Crystal record: VTaO4 (I41md)

The starting structure is Materials Project mp-755190.

VASP relaxed the atoms and the lattice in PBE+U, with PBE PAW potentials (O, V_pv, Ta_pv), a 520 eV cutoff, Gaussian smearing of 0.05 eV, U = 3.25 eV on V d and 5×5×5 k-points along the computed cell's own vectors. r2SCAN was run once at that geometry, with no U, from the same starting spins. The spins are collinear and spin–orbit coupling is left out, so no moment has an orbital part. An atom's moment is the part within a sphere round it, so the atoms' moments needn't add up to the cell's. In a test, such moments on V to Ni lay typically 0.2 to 0.4 μB from measured ordered moments. In a test, a search of spin orders like the one below ended with antiparallel spins for three in four known antiferromagnets, and with parallel ones for seven in eight ferromagnets.

Computing times, on virtual CPUs of a shared server
Method | k-points | Work | Runs | Total CPU time
PBE+U (VASP) | 5×5×5 | 1 cell of 12 atoms, relaxed | 5 | 70 min
r2SCAN (VASP) | 5×5×5 | 1 cell of 12 atoms, fixed geometry | 1 | 6.5 min
A total includes any relaxation, mostly from another method's geometry, and further runs for band edges, spin states, other properties or references, whose cells and meshes can differ.

The PBE+U formation energy is against the pure elements, each relaxed by the same method but with no U on V. It includes the fitted corrections of Wang et al. (2021) that the Materials Project uses: −0.687 eV for each O and −1.700 eV for each V. In a test on known compounds, such values lay typically 0.05 eV per atom from measured enthalpies, and over 0.18 in one case of ten. It doesn't show whether the crystal is stable against other compounds.

The crystal is tetragonal, I41md (No. 109), with a = 6.699 Å, c = 6.168 Å. These and the sites are of the conventional cell, and the computed one has 12 atoms.

Element | Site | Position | Spin moment in PBE+U (μB) | Spin moment in r2SCAN (μB)
O | 8b | 0.1995, 0, 0.4893 | −0.02 | −0.02
O | 8b | 0.1978, 0, 0.0067 | 0.00 | 0.00
V | 4a | 0, 0, 0.7485 | 1.90 | 1.86
Ta | 4a | 0, 0, 0.2595 | 0.03 | 0.05

Property | Method and value
Net spin moment of the 12-atom cell | PBE+U gives 4.00 μB, r2SCAN gives 4.00 μB
Formation energy | PBE+U gives −3.048 eV/atom
Volume | PBE+U gives 11.53 Å³ per atom

In PBE+U the state given has parallel spins, and a gap at the computed k-points. Its spins started with sizes of 3 μB on V. The crystal was first relaxed from a start with parallel spins, and two other patterns of signs were then tried at that geometry. The first state is the one given. The nearest other had antiparallel spins that cancel, and lay 4 meV per atom of V above it. So small a difference leaves the true order open. The relaxation kept the symmetry of the atoms and their starting spins. Any distortions of under 0.02 Å were then averaged out.